Relaxed structures: Cu2HgSnTe4

In Cu2HgSnTe4, one Sn atom in 4 was replaced by Sb or Bi. All runs used one cell of 32 atoms, in which the atoms and the lattice relaxed.

Sb substituting for Sn in Cu2HgSnTe4 (I-42m), 1 in 4, relaxed in PBEsol (our DFT code) (doubtful: the k-mesh, or the interpolation on it, may be too coarse):
{"group": "I-4m2", "cell": {"a": 8.855, "c": 24.237}, "sites": [["Cu", "16j", 0.2492, 0.2503, 0.6252], ["Hg", "4e", 0, 0, 0.25], ["Hg", "4f", 0, 0.5, 0.5005], ["Sb", "2a", 0, 0, 0], ["Sn", "2b", 0, 0, 0.5], ["Sn", "2c", 0, 0.5, 0.25], ["Sn", "2d", 0, 0.5, 0.75], ["Te", "8i", 0, 0.2489, 0.5719], ["Te", "8i", 0, 0.2503, 0.3226], ["Te", "8i", 0, 0.2503, 0.8219], ["Te", "8i", 0, 0.2523, 0.0737]]}

Sb substituting for Sn in Cu2HgSnTe4 (I-42m), 1 in 4, relaxed in GAM (VASP) (doubtful: the k-mesh, or the interpolation on it, may be too coarse):
{"group": "I-4m2", "cell": {"a": 9.254, "c": 25.256}, "sites": [["Cu", "16j", 0.2495, 0.2499, 0.8747], ["Hg", "4e", 0, 0, 0.2506], ["Hg", "4f", 0, 0.5, 0.501], ["Sb", "2a", 0, 0, 0], ["Sn", "2b", 0, 0, 0.5], ["Sn", "2c", 0, 0.5, 0.25], ["Sn", "2d", 0, 0.5, 0.75], ["Te", "8i", 0, 0.243, 0.5702], ["Te", "8i", 0, 0.245, 0.071], ["Te", "8i", 0, 0.256, 0.8198], ["Te", "8i", 0, 0.257, 0.3206]]}

Bi substituting for Sn in Cu2HgSnTe4 (I-42m), 1 in 4, spin-polarized, relaxed in PBEsol (our DFT code) (doubtful: the k-mesh, or the interpolation on it, may be too coarse):
{"group": "I-4m2", "cell": {"a": 8.833, "c": 24.501}, "sites": [["Bi", "2a", 0, 0, 0], ["Cu", "16j", 0.2474, 0.2474, 0.3739], ["Hg", "4e", 0, 0, 0.2469], ["Hg", "4f", 0, 0.5, 0.0002], ["Sn", "2b", 0, 0, 0.5], ["Sn", "2c", 0, 0.5, 0.25], ["Sn", "2d", 0, 0.5, 0.75], ["Te", "8i", 0, 0.2457, 0.3199], ["Te", "8i", 0, 0.2492, 0.5717], ["Te", "8i", 0, 0.2525, 0.8229], ["Te", "8i", 0, 0.2606, 0.076]]}

Bi substituting for Sn in Cu2HgSnTe4 (I-42m), 1 in 4, spin-polarized, relaxed in GAM (VASP) (doubtful: the k-mesh, or the interpolation on it, may be too coarse):
{"group": "I-4m2", "cell": {"a": 9.24, "c": 25.533}, "sites": [["Bi", "2a", 0, 0, 0], ["Cu", "16j", 0.2483, 0.2489, 0.374], ["Hg", "4e", 0, 0, 0.2483], ["Hg", "4f", 0, 0.5, 0.0012], ["Sn", "2b", 0, 0, 0.5], ["Sn", "2c", 0, 0.5, 0.25], ["Sn", "2d", 0, 0.5, 0.75], ["Te", "8i", 0, 0.2437, 0.5697], ["Te", "8i", 0, 0.2531, 0.3185], ["Te", "8i", 0, 0.2539, 0.0743], ["Te", "8i", 0, 0.2575, 0.8205]]}
